Relaxed structures: MnAs2O6

In MnAs2O6, every Mn atom was replaced by Pd, Cd or Pb. Each began in the structure of MnAs2O6, and the atoms and the lattice relaxed within its symmetry.

MnAs2O6 (P-31m), spin-polarized, relaxed in PBE (VASP):
{"group": "P-31m", "cell": {"a": 4.885, "c": 4.737}, "sites": [["As", "2d", "1/3", "2/3", 0.5], ["Mn", "1a", 0, 0, 0], ["O", "6k", 0, 0.3669, 0.7192]]}

PdAs2O6 (P-31m), relaxed in PBE (VASP):
{"group": "P-31m", "cell": {"a": 4.931, "c": 4.694}, "sites": [["As", "2d", "1/3", "2/3", 0.5], ["O", "6k", 0, 0.3676, 0.7192], ["Pd", "1a", 0, 0, 0]]}

CdAs2O6 (P-31m), held on the lattice of MnAs2O6, relaxed in PBE (VASP):
{"group": "P-31m", "cell": {"a": 4.885, "c": 4.738}, "sites": [["As", "2d", "1/3", "2/3", 0.5], ["Cd", "1a", 0, 0, 0], ["O", "6k", 0, 0.3772, 0.7182]]}
